Hg6Se4TeS (C222)

This crystal was modelled from Cd3Se2Te (I-4m2; itself made from CdSe by substitution) by replacing 50% of the Te by S in an ordered pattern, then replacing Cd by Hg.

How was it computed?
r2SCAN: meta-GGA DFT (VASP), gave the structure
PBEsol: plane-wave DFT (VASP), relaxed for itself
SevenNet-l3i5: machine-learned potential, relaxed for itself

Computing times, on virtual CPUs of a shared Intel Xeon server
Method | k-points | One run
r2SCAN (VASP) | 4×4×4 | not given
r2SCAN (GPAW) | 4×4×4 | 9 min on 8 CPUs
PBEsol (VASP) | 4×4×4 | not given
r2SCAN+rVV10 (VASP) | 4×4×4 | not given
TASK (GPAW) | 4×4×4 | 8.3 min on 8 CPUs
SevenNet-l3i5 | n/a | under 1 s on 1 CPU
One run is the wall time to compute the 12-atom cell from scratch, at fixed geometry with those k-points, plus any analysis of its bands, orbitals and charges, which differs between methods.

The formation energy's elemental references include the S8 molecule.

What does the calculation predict?
Formation energy (eV/atom): r2SCAN gives −0.218, PBEsol gives −0.180, SevenNet-l3i5 gives −0.184
Volume per atom (Å³): r2SCAN gives 29.97, PBEsol gives 29.26, SevenNet-l3i5 gives 31.13
Bulk modulus (GPa): SevenNet-l3i5 gives 42

It has no band gap in r2SCAN.

What is known of its stability?
At 0 K, SevenNet-l3i5 finds no imaginary vibration in a supercell of 48 atoms.

Where are the atoms?
The crystal is orthorhombic (C222). Its primitive cell in POSCAR format:
Hg6Se4TeS
1.0
4.396 4.396 0
4.4026 -4.4026 0
-2.198 -2.198 -9.2924
Se Hg S Te
4 6 1 1
Direct
0.6701 0.25 0.8402
0.1645 0.75 0.8289
0.3299 0.25 0.1598
0.8355 0.75 0.1711
0.6752 0.4788 0.3315
0.1563 0.0212 0.3315
0.8437 0.0212 0.6685
0.3248 0.4788 0.6685
0.5 0.9848 0
0 0.5152 0
0 0.25 0.5
0.5 0.75 0.5